Orthorhombic V4CN3 from first principles

This crystal was modelled from Ti4CN3 (Pmmm; itself made from TiN by substitution) by replacing Ti by V.

Method
We optimised the atoms and lattice with plane-wave PBEsol in Quantum ESPRESSO, keeping the symmetry. For comparison we relaxed it with the machine-learned potential MACE-MPA-0.

Computing times, on virtual CPUs of a shared server
Method | k-points | One run
PBEsol (Quantum ESPRESSO) | 12×9×6 | 1.8 min on 8 CPUs
MACE-MPA-0 | n/a | under 1 s on 1 CPU
One run is the wall time to compute the 8-atom cell from scratch, at fixed geometry with those k-points, plus any analysis of its bands, orbitals and charges, which differs between methods.

The density of states is a broadened average over interpolated bands, and can be 20% or more from the value at the Fermi level itself. The formation energy's elemental references include diamond-cubic C.

Structure
The crystal is orthorhombic (Pmmm). Its primitive cell in POSCAR format:
V4CN3
1.0
-2.8878 0 0
0 -4.0776 0
0 0 5.7889
C N V
1 3 4
Direct
0 0.5 0
0.5 0 0.7497
0 0.5 0.5
0.5 0 0.2503
0 0 0
0.5 0.5 0.7581
0 0 0.5
0.5 0.5 0.2419

Stability
At 0 K, MACE-MPA-0 finds it unstable, with imaginary vibration in a supercell of 32 atoms (down to 36i cm⁻¹).

Properties
Property | Method and value
Formation energy (eV/atom) | PBEsol gives −1.040, MACE-MPA-0 gives −0.908
Volume per atom (Å³) | PBEsol gives 8.52, MACE-MPA-0 gives 8.69
Bulk modulus (GPa) | MACE-MPA-0 gives 304
Density of states at E_F (states/eV per atom) | PBEsol gives 0.74

It has no band gap in PBEsol, and the states at the Fermi level are mainly V d. The tight-binding model GFN1-xTB disagrees on the bulk modulus, giving 180 GPa.